Relaxed structures: CdZnGa4O8

In CdZnGa4O8, a fraction x of the Ga atoms was replaced by Al. Every composition used one cell of 14 atoms with 4 of these sites, and the atoms and the lattice relaxed.

CdZnGa4O8 (F-43m), relaxed in PBEsol+U (VASP):
{"group": "F-43m", "cell": {"a": 8.483}, "sites": [["Cd", "4b", 0, 0, 0.5], ["Ga", "16e", 0.1251, 0.1251, 0.1251], ["O", "16e", 0.1142, 0.1142, 0.8858], ["O", "16e", 0.1427, 0.1427, 0.3573], ["Zn", "4d", 0.25, 0.25, 0.75]]}

CdZnGa4O8 (F-43m), relaxed in LDA (SIESTA):
{"group": "F-43m", "cell": {"a": 8.433}, "sites": [["Cd", "4b", 0, 0, 0.5], ["Ga", "16e", 0.125, 0.125, 0.125], ["O", "16e", 0.1134, 0.1134, 0.8866], ["O", "16e", 0.1425, 0.1425, 0.3575], ["Zn", "4d", 0.25, 0.25, 0.75]]}

CdZnAlGa3O8 (R3m), relaxed in PBEsol+U (VASP):
{"group": "R3m", "cell": {"a": 5.98, "c": 14.464}, "sites": [["Al", "3a", 0, 0, 0.8749], ["Cd", "3a", 0, 0, 0.4974], ["Ga", "9b", 0.0005, 0.5003, 0.3751], ["O", "3a", 0, 0, 0.114], ["O", "3a", 0, 0, 0.6425], ["O", "9b", 0.0341, 0.5171, 0.6259], ["O", "9b", 0.1931, 0.3862, 0.4559], ["Zn", "3a", 0, 0, 0.2503]]}

CdZnAlGa3O8 (R3m), relaxed in LDA (SIESTA):
{"group": "R3m", "cell": {"a": 5.945, "c": 14.374}, "sites": [["Al", "3a", 0, 0, 0.875], ["Cd", "3a", 0, 0, 0.4975], ["Ga", "9b", 0.0003, 0.5002, 0.3751], ["O", "3a", 0, 0, 0.1132], ["O", "3a", 0, 0, 0.6423], ["O", "9b", 0.0363, 0.5182, 0.626], ["O", "9b", 0.1928, 0.3857, 0.4561], ["Zn", "3a", 0, 0, 0.2506]]}

CdZnAl2Ga2O8 (Imm2), relaxed in PBEsol+U (VASP):
{"group": "Imm2", "cell": {"a": 5.849, "b": 5.962, "c": 8.374}, "sites": [["Al", "4c", 0.2494, 0.5, 0.6251], ["Cd", "2a", 0, 0, 0.5053], ["Ga", "4d", 0, 0.2507, 0.8747], ["O", "4c", 0.2192, 0.5, 0.851], ["O", "4c", 0.231, 0, 0.8914], ["O", "4d", 0, 0.2206, 0.1168], ["O", "4d", 0, 0.2939, 0.6388], ["Zn", "2b", 0, 0.5, 0.2493]]}

CdZnAl2Ga2O8 (Imm2), relaxed in LDA (SIESTA):
{"group": "Imm2", "cell": {"a": 5.809, "b": 5.926, "c": 8.327}, "sites": [["Al", "4c", 0.2497, 0.5, 0.375], ["Cd", "2a", 0, 0, 0.4946], ["Ga", "4d", 0, 0.2505, 0.1253], ["O", "4c", 0.22, 0.5, 0.149], ["O", "4c", 0.2298, 0, 0.1074], ["O", "4d", 0, 0.2188, 0.8837], ["O", "4d", 0, 0.2936, 0.3616], ["Zn", "2b", 0, 0.5, 0.7514]]}

CdZnAl3GaO8 (R3m), relaxed in PBEsol+U (VASP):
{"group": "R3m", "cell": {"a": 5.836, "c": 14.525}, "sites": [["Al", "9b", 0.1672, 0.3344, 0.9583], ["Cd", "3a", 0, 0, 0.4973], ["Ga", "3a", 0, 0, 0.1255], ["O", "3a", 0, 0, 0.355], ["O", "3a", 0, 0, 0.8884], ["O", "9b", 0.0471, 0.5236, 0.8851], ["O", "9b", 0.182, 0.3641, 0.7011], ["Zn", "3a", 0, 0, 0.7504]]}

CdZnAl3GaO8 (R3m), relaxed in LDA (SIESTA):
{"group": "R3m", "cell": {"a": 5.796, "c": 14.438}, "sites": [["Al", "9b", 0.0007, 0.5003, 0.3751], ["Cd", "3a", 0, 0, 0.5029], ["Ga", "3a", 0, 0, 0.8746], ["O", "3a", 0, 0, 0.1108], ["O", "3a", 0, 0, 0.6449], ["O", "9b", 0.0326, 0.5163, 0.6327], ["O", "9b", 0.1898, 0.3796, 0.4481], ["Zn", "3a", 0, 0, 0.2492]]}

CdZnAl4O8 (F-43m), relaxed in PBEsol+U (VASP):
{"group": "F-43m", "cell": {"a": 8.235}, "sites": [["Al", "16e", 0.1255, 0.1255, 0.8745], ["Cd", "4b", 0, 0, 0.5], ["O", "16e", 0.1115, 0.1115, 0.1115], ["O", "16e", 0.1449, 0.1449, 0.6449], ["Zn", "4c", 0.25, 0.25, 0.25]]}
